Relaxed structures: Cd2Zn3S3Se2

Films of Cd2Zn3S3Se2 with (11-20) faces were cut to different thicknesses. Each has the bulk's composition, and bare surfaces. Indices refer to the conventional cell of the ordered crystal (R3m). The in-plane lattice was held at the bulk's, and all atoms relaxed.

Cd2Zn3S3Se2 (R3m), relaxed in HSE06:
{"group": "R3m", "cell": {"a": 4.027, "c": 49.956}, "sites": [["Cd", "3a", 0, 0, 0.3966], ["Cd", "3a", 0, 0, 0.7997], ["S", "3a", 0, 0, 0.3457], ["S", "3a", 0, 0, 0.552], ["S", "3a", 0, 0, 0.7492], ["Se", "3a", 0, 0, 0.1557], ["Se", "3a", 0, 0, 0.949], ["Zn", "3a", 0, 0, 0.2049], ["Zn", "3a", 0, 0, 0.599], ["Zn", "3a", 0, 0, 0.9984]]}

The (11-20) surface of Cd2Zn3S3Se2 (R3m), 4.0 Å film, relaxed in HSE06:
20
Lattice="16.8138 -0.0059 0 -0.962 6.9081 0 0 0 14.9885" pbc="T T F"
Se 7.246 4.507 6.091
S 4.171 1.47 6.251
Se 13.942 2.93 6.324
S 11.029 0.292 6.544
S 0.042 5.566 6.529
Cd 6.378 2.272 7.067
Zn 9.337 5.108 7.109
Zn 13.135 0.852 7.215
Zn 16.098 3.513 7.205
Cd 2.325 6.272 7.196
Zn 16.579 0.059 7.783
Cd 2.806 2.818 7.793
Zn 12.654 4.306 7.773
Zn 9.818 1.654 7.879
Cd 5.897 5.726 7.922
S 10.548 3.746 8.445
S 0.523 2.112 8.459
S 3.69 4.925 8.738
Se 13.461 6.384 8.665
Se 7.727 1.053 8.898

The (11-20) surface of Cd2Zn3S3Se2 (R3m), 4.0 Å film, relaxed in PBEsol:
20
Lattice="16.6444 0.0001 0 -0.9499 6.8212 0 0 0 14.9885" pbc="T T F"
Se 7.19 4.443 6.078
S 4.136 1.45 6.236
Se 13.8 2.904 6.318
S 10.917 0.292 6.53
S 0.037 5.502 6.519
Cd 6.316 2.241 7.097
Zn 9.246 5.046 7.124
Zn 12.996 0.85 7.225
Zn 15.932 3.48 7.215
Cd 2.301 6.193 7.218
Zn 16.407 0.07 7.773
Cd 2.775 2.783 7.77
Zn 12.521 4.261 7.763
Zn 9.721 1.635 7.864
Cd 5.841 5.652 7.892
S 0.512 2.092 8.469
S 10.442 3.702 8.458
Se 13.325 6.314 8.67
S 3.661 4.86 8.752
Se 7.665 1.032 8.91

The (11-20) surface of Cd2Zn3S3Se2 (R3m), 4.0 Å film, relaxed in r2SCAN:
20
Lattice="16.7753 0.0022 0 -0.9565 6.8687 0 0 0 14.9885" pbc="T T F"
Se 7.25 4.494 6.076
S 4.178 1.45 6.236
Se 13.908 2.92 6.333
S 0.038 5.521 6.539
S 11.002 0.304 6.55
Cd 6.37 2.274 7.083
Zn 9.317 5.094 7.113
Zn 13.095 0.858 7.225
Zn 16.052 3.492 7.214
Cd 2.319 6.231 7.219
Zn 16.53 0.058 7.774
Cd 2.798 2.796 7.77
Zn 12.616 4.293 7.764
Zn 9.795 1.659 7.875
Cd 5.891 5.708 7.905
S 0.516 2.087 8.449
S 10.524 3.738 8.438
Se 13.429 6.355 8.655
S 3.699 4.884 8.753
Se 7.728 1.059 8.913

The (11-20) surface of Cd2Zn3S3Se2 (R3m), 6.0 Å film, relaxed in HSE06:
30
Lattice="16.8138 -0.0059 0 -0.962 6.9081 0 0 0 16.9766" pbc="T T F"
Se 7.2 4.617 6.125
S 3.928 1.688 6.262
Se 13.826 3.073 6.361
S 10.978 0.326 6.518
S -0.092 5.696 6.513
Cd 6.295 2.264 6.638
Cd 2.288 6.289 6.771
Zn 13.15 0.85 6.902
Zn 9.416 5.063 6.918
Zn 16.097 3.543 6.965
Se 7.678 1.048 8.488
Zn 10.142 1.33 8.488
S 0.452 2.213 8.488
Cd 3.03 2.576 8.488
S 10.528 3.733 8.488
Zn 12.909 3.986 8.488
S 3.651 5.045 8.488
Cd 6.215 5.372 8.488
Se 13.447 6.42 8.488
Zn -0.893 6.718 8.488
Zn 16.097 3.543 10.011
Zn 13.15 0.85 10.075
Zn 9.416 5.063 10.059
Cd 2.288 6.289 10.206
Cd 6.295 2.264 10.339
S 10.978 0.326 10.458
S -0.092 5.696 10.463
Se 13.826 3.073 10.615
S 3.928 1.688 10.715
Se 7.2 4.617 10.851

The (11-20) surface of Cd2Zn3S3Se2 (R3m), 6.0 Å film, relaxed in PBEsol:
30
Lattice="16.6444 0.0001 0 -0.9499 6.8212 0 0 0 16.9766" pbc="T T F"
Se 7.141 4.572 6.124
S 3.873 1.68 6.256
Se 13.683 3.046 6.369
S 10.861 0.333 6.524
S -0.102 5.626 6.519
Cd 6.214 2.253 6.69
Cd 2.258 6.219 6.829
Zn 13.005 0.854 6.954
Zn 15.926 3.506 7.018
Zn 9.319 5.009 6.968
Se 7.621 1.03 8.488
Zn 10.06 1.312 8.488
S 0.456 2.165 8.488
Cd 3.009 2.521 8.488
S 10.439 3.677 8.488
Zn 12.791 3.925 8.488
S 3.645 4.967 8.488
Cd 6.19 5.281 8.488
Se 13.324 6.331 8.488
Zn -0.872 6.621 8.488
Zn 13.005 0.854 10.022
Zn 15.926 3.506 9.959
Zn 9.319 5.009 10.008
Cd 2.258 6.219 10.148
Cd 6.214 2.253 10.286
S 10.861 0.333 10.453
S -0.102 5.626 10.457
Se 13.683 3.046 10.607
S 3.873 1.68 10.721
Se 7.141 4.572 10.853

The (11-20) surface of Cd2Zn3S3Se2 (R3m), 6.0 Å film, relaxed in r2SCAN:
30
Lattice="16.7753 0.0022 0 -0.9565 6.8687 0 0 0 16.9766" pbc="T T F"
Se 7.211 4.601 6.116
S 3.91 1.686 6.248
Se 13.792 3.06 6.371
S 10.956 0.335 6.526
S -0.104 5.656 6.521
Cd 6.273 2.263 6.653
Cd 2.276 6.252 6.794
Zn 13.11 0.858 6.934
Zn 9.4 5.049 6.944
Zn 16.045 3.529 6.996
Se 7.678 1.05 8.488
Zn 10.129 1.332 8.488
S 0.445 2.187 8.488
Cd 3.025 2.547 8.488
S 10.515 3.717 8.488
Zn 12.882 3.966 8.488
S 3.671 5.011 8.488
Cd 6.237 5.331 8.488
Se 13.42 6.385 8.488
Zn -0.892 6.672 8.488
Zn 13.11 0.858 10.043
Zn 16.045 3.529 9.98
Zn 9.4 5.049 10.033
Cd 2.276 6.252 10.183
Cd 6.273 2.263 10.323
S 10.956 0.335 10.451
S -0.104 5.656 10.456
Se 13.792 3.06 10.606
S 3.91 1.686 10.728
Se 7.211 4.601 10.861

The (11-20) surface of Cd2Zn3S3Se2 (R3m), 8.0 Å film, relaxed in HSE06:
40
Lattice="16.8138 -0.0059 0 -0.962 6.9081 0 0 0 18.9647" pbc="T T F"
Se 7.242 4.595 5.984
S 3.956 1.676 6.159
Se 13.839 3.063 6.321
S -0.137 5.71 6.542
S 10.987 0.324 6.554
Cd 6.298 2.297 6.669
Cd 2.224 6.351 6.856
Zn 13.137 0.889 7.016
Zn 9.369 5.079 6.999
Zn 16.051 3.574 7.098
Cd 6.085 5.45 8.18
Cd 2.99 2.632 8.275
Zn 12.846 4.048 8.326
Zn 10.105 1.385 8.415
Zn 15.866 6.779 8.427
Se 7.655 1.072 8.511
S 0.448 2.249 8.544
S 10.5 3.764 8.528
S 3.576 5.082 8.52
Se 13.405 6.453 8.582
S 10.981 0.31 10.437
S 4.057 1.628 10.445
Se 13.886 2.999 10.383
S -0.033 5.703 10.421
Zn 16.347 3.325 10.538
Se 7.174 4.526 10.454
Zn 9.624 4.839 10.55
Zn 13.327 0.594 10.639
Cd 2.509 6.086 10.689
Cd 6.566 1.996 10.784
Zn 16.532 0.119 11.867
Zn 12.656 4.343 11.948
Zn 9.85 1.625 11.965
Cd 2.705 2.897 12.108
Cd 5.817 5.751 12.296
S 0.344 2.256 12.422
S 10.506 3.778 12.411
Se 13.358 6.517 12.644
S 3.475 5.13 12.805
Se 7.723 1.141 12.981

The (11-20) surface of Cd2Zn3S3Se2 (R3m), 8.0 Å film, relaxed in PBEsol:
40
Lattice="16.6444 0.0001 0 -0.9499 6.8212 0 0 0 18.9647" pbc="T T F"
Se 7.188 4.539 5.985
S 3.91 1.663 6.163
Se 13.698 3.035 6.34
S 10.869 0.33 6.575
S -0.151 5.645 6.567
Cd 6.218 2.286 6.741
Cd 2.186 6.291 6.935
Zn 12.991 0.896 7.076
Zn 9.268 5.025 7.053
Zn 15.877 3.542 7.156
Cd 6.04 5.367 8.172
Cd 2.964 2.588 8.279
Zn 12.722 3.992 8.339
Zn 10.02 1.367 8.438
Se 7.594 1.054 8.536
S 10.404 3.714 8.542
S 3.557 5.013 8.543
Zn -0.932 6.695 8.451
S 0.447 2.212 8.559
Se 13.276 6.37 8.599
S 10.879 0.303 10.422
S 4.032 1.603 10.422
Se 13.751 2.96 10.365
Se 7.119 4.465 10.429
S -0.028 5.622 10.405
Zn -0.457 3.284 10.513
Zn 9.545 4.777 10.526
Zn 13.197 0.581 10.625
Cd 2.489 5.998 10.686
Cd 6.515 1.956 10.792
Zn 16.352 0.132 11.808
Zn 9.743 1.614 11.912
Zn 12.516 4.307 11.889
Cd 2.661 2.88 12.03
Cd 5.743 5.696 12.223
S 0.324 2.234 12.398
S 10.394 3.741 12.39
Se 13.223 6.445 12.625
S 3.435 5.074 12.802
Se 7.663 1.128 12.979

The (11-20) surface of Cd2Zn3S3Se2 (R3m), 8.0 Å film, relaxed in r2SCAN:
40
Lattice="16.7753 0.0022 0 -0.9565 6.8687 0 0 0 18.9647" pbc="T T F"
Se 7.256 4.574 5.974
S 3.944 1.673 6.144
Se 13.805 3.051 6.337
S 10.965 0.332 6.571
S -0.152 5.674 6.561
Cd 6.277 2.297 6.694
Cd 2.206 6.324 6.891
Zn 13.097 0.899 7.05
Zn 9.351 5.062 7.024
Zn 15.998 3.563 7.129
Cd 6.091 5.413 8.169
Cd 2.981 2.608 8.269
Zn 12.818 4.027 8.336
Zn 10.094 1.384 8.428
Zn 15.825 6.743 8.44
Se 7.657 1.072 8.518
S 0.439 2.228 8.547
S 10.485 3.748 8.531
S 3.583 5.052 8.532
Se 13.376 6.42 8.586
S 10.963 0.314 10.433
S 4.061 1.618 10.433
Se 13.854 2.985 10.378
Se 7.178 4.506 10.446
S -0.039 5.662 10.417
Zn 16.303 3.309 10.524
Zn 9.616 4.819 10.536
Zn 13.297 0.593 10.629
Cd 2.503 6.043 10.695
Cd 6.569 1.978 10.795
Zn 16.476 0.128 11.836
Zn 9.829 1.628 11.94
Zn 12.618 4.333 11.915
Cd 2.685 2.889 12.073
Cd 5.799 5.731 12.271
S 0.327 2.24 12.404
S 10.486 3.766 12.394
Se 13.326 6.485 12.627
S 3.466 5.107 12.821
Se 7.735 1.14 12.991
